Relaxed structures: SnGeSe2

Shear strain was applied to SnGeSe2 between [11-20] and [1-100]. The strain is the decrease of the right angle between them, in hundredths of a radian. Indices refer to the conventional cell of the ordered crystal (R-3m). On the cubic axes of the simpler crystal in which Ge and Sn aren't told apart, [11-20] is of the type <110> and [1-100] is of the type <211>. Only the atoms relaxed in the strained cells.

SnGeSe2 (R-3m), +1.8% shear strain between [11-20] and [1-100], relaxed in PBE (GPAW):
{"group": "P-1", "cell": {"a": 4.102, "b": 4.134, "c": 7.182, "alpha": 73.45, "beta": 73.5, "gamma": 60.78}, "sites": [["Ge", "1a", 0, 0, 0], ["Se", "2i", 0.256, 0.2557, 0.2322], ["Sn", "1h", 0.5, 0.5, 0.5]]}

SnGeSe2 (R-3m), +3.6% shear strain between [11-20] and [1-100], relaxed in PBE (GPAW):
{"group": "P-1", "cell": {"a": 4.07, "b": 4.134, "c": 7.175, "alpha": 73.61, "beta": 73.71, "gamma": 61.56}, "sites": [["Ge", "1a", 0, 0, 0], ["Se", "2i", 0.256, 0.2554, 0.2322], ["Sn", "1h", 0.5, 0.5, 0.5]]}

SnGeSe2 (R-3m), +5.4% shear strain between [11-20] and [1-100], relaxed in PBE (GPAW):
{"group": "P-1", "cell": {"a": 4.038, "b": 4.135, "c": 7.169, "alpha": 73.77, "beta": 73.92, "gamma": 62.34}, "sites": [["Ge", "1a", 0, 0, 0], ["Se", "2i", 0.2561, 0.2552, 0.2323], ["Sn", "1h", 0.5, 0.5, 0.5]]}
